Relaxed structures: FeTeS

Films of FeTeS with (010) faces were cut to different thicknesses. Each has the bulk's composition, and bare surfaces. Indices refer to the conventional cell of the ordered crystal (Pmn21). The in-plane lattice was held at the bulk's, and all atoms relaxed.

FeTeS (Pmn21), relaxed in PBE:
{"group": "Pmn2_1", "cell": {"a": 3.664, "b": 4.857, "c": 5.858}, "sites": [["Fe", "2a", 0, 0.7799, 0.0036], ["S", "2a", 0, 0.9676, 0.3651], ["Te", "2a", 0, 0.5319, 0.6313]]}

The (010) surface of FeTeS (Pmn21), 4.9 Å film, relaxed in PBE (doubtful):
6
Lattice="5.8577 0 0 0 3.6641 0 0 0 17.547" pbc="T T F"
Te 0.757 0 5.728
Fe 0.59 0 8.108
S 1.582 1.832 8.62
S 4.511 0 8.927
Fe 3.519 1.832 9.439
Te 3.685 1.832 11.819

The (010) surface of FeTeS (Pmn21), 9.7 Å film, relaxed in PBE (doubtful):
12
Lattice="5.8577 0 0 0 3.6641 0 0 0 22.4042" pbc="T T F"
Te 0.98 0 5.759
Fe 0.182 0 8.005
S 4.027 0 8.667
S 1.037 1.832 8.833
Fe 3.118 1.832 9.772
Te 5.3 1.832 11.077
Te 2.371 0 11.327
Fe 0.189 0 12.632
S 3.965 0 13.571
S 1.099 1.832 13.737
Fe 3.111 1.832 14.399
Te 3.909 1.832 16.645

The (010) surface of FeTeS (Pmn21), 14.6 Å film, relaxed in PBE (doubtful):
18
Lattice="5.8577 0 0 0 3.6641 0 0 0 27.2614" pbc="T T F"
Te 0.932 0 5.773
Fe 0.114 0 8.012
S 3.953 0 8.672
S 0.966 1.832 8.849
Fe 3.057 1.832 9.791
Te 5.233 1.832 11.058
Te 2.288 0 11.341
Fe 0.108 0 12.567
S 3.851 0 13.472
S 0.922 1.832 13.789
Fe 3.037 1.832 14.694
Te 5.217 1.832 15.92
Te 2.304 0 16.203
Fe 0.128 0 17.471
S 3.895 0 18.412
S 1.024 1.832 18.59
Fe 3.043 1.832 19.249
Te 3.861 1.832 21.488

The (010) surface of FeTeS (Pmn21), 19.4 Å film, relaxed in PBE (doubtful):
24
Lattice="5.8577 0 0 0 3.6641 0 0 0 32.1186" pbc="T T F"
Te 0.935 0 5.783
Fe 0.077 0 8.008
S 3.919 0 8.675
S 0.924 1.832 8.853
Fe 3.02 1.832 9.792
Te 5.196 1.832 11.058
Te 2.25 0 11.339
Fe 0.072 0 12.562
S 3.812 0 13.472
S 0.891 1.832 13.788
Fe 3.005 1.832 14.696
Te 5.188 1.832 15.901
Te 2.259 0 16.217
Fe 0.076 0 17.422
S 3.82 0 18.331
S 0.883 1.832 18.647
Fe 3.001 1.832 19.556
Te 5.179 1.832 20.779
Te 2.267 0 21.06
Fe 0.092 0 22.327
S 3.853 0 23.266
S 0.99 1.832 23.444
Fe 3.006 1.832 24.11
Te 3.863 1.832 26.336
